Crystal record: Ta3Al3C5 (P63/mmc)

This crystal was derived from Zr3Al3C5 (P63/mmc) by replacing Zr by Ta.

We optimised the atoms and lattice with plane-wave PBEsol in GPAW, keeping the symmetry. For comparison we relaxed it with the machine-learned potential PET-MAD-S 1.6.

Computing times, on virtual CPUs of a shared server
Method | k-points | One run
PBEsol (GPAW) | 12×12×1 | 2.9 min on 6 CPUs
rSCAN (VASP) | 12×12×1 | not given
PET-MAD-S 1.6 | n/a | 1.3 s on 1 CPU
One run is the wall time to compute the 22-atom cell from scratch, at fixed geometry with those k-points, plus any analysis of its bands, orbitals and charges, which differs between methods.

The density of states is a broadened average over interpolated bands, and can be 20% or more from the value at the Fermi level itself. The formation energy's elemental references include diamond-cubic C.

Property | Method and value
Formation energy (eV/atom) | PBEsol gives −0.311, PET-MAD-S 1.6 gives −0.440
Volume per atom (Å³) | PBEsol gives 11.04, PET-MAD-S 1.6 gives 11.17
Bulk modulus (GPa) | PET-MAD-S 1.6 gives 206
Density of states within 0.4 eV of E_F (states/eV per atom) | PBEsol gives 0.26

It has no band gap in PBEsol, and the states at the Fermi level are mainly Ta d.

At 0 K, PET-MAD-S 1.6 finds it unstable, with imaginary vibration at the zone centre (down to 46i cm⁻¹).

data_Ta3Al3C5
_symmetry_space_group_name_H-M 'P63/mmc'
_symmetry_Int_Tables_number 194
_cell_length_a 3.243
_cell_length_b 3.243
_cell_length_c 26.676
_cell_angle_alpha 90
_cell_angle_beta 90
_cell_angle_gamma 120
loop_
_atom_site_label
_atom_site_fract_x
_atom_site_fract_y
_atom_site_fract_z
C1 0.3333 0.6667 0.0469
C2 0 0 0.1467
C3 0.3333 0.6667 0.25
Al1 0 0 0.25
Al2 0.3333 0.6667 0.1736
Ta1 0.6667 0.3333 0.0916
Ta2 0 0 0